Relaxed structures: EuNbO3

In EuNbO3, every Eu atom was replaced by Ca, Sr or Ba. Each began in the structure of EuNbO3, and the atoms and the lattice relaxed within its symmetry.

EuNbO3 (Pm-3m), spin-polarized, unstable to distortion according to a learned potential, relaxed in PBEsol (VASP):
{"group": "Pm-3m", "cell": {"a": 4.005}, "sites": [["Eu", "1a", 0, 0, 0], ["Nb", "1b", 0.5, 0.5, 0.5], ["O", "3c", 0, 0.5, 0.5]]}

BaNbO3 (Pm-3m), relaxed in PBEsol (VASP):
{"group": "Pm-3m", "cell": {"a": 4.082}, "sites": [["Ba", "1a", 0, 0, 0], ["Nb", "1b", 0.5, 0.5, 0.5], ["O", "3c", 0, 0.5, 0.5]]}

BaNbO3 (Pm-3m), held on the lattice of EuNbO3, relaxed in PBEsol (VASP):
{"group": "Pm-3m", "cell": {"a": 4.005}, "sites": [["Ba", "1a", 0, 0, 0], ["Nb", "1b", 0.5, 0.5, 0.5], ["O", "3c", 0, 0.5, 0.5]]}
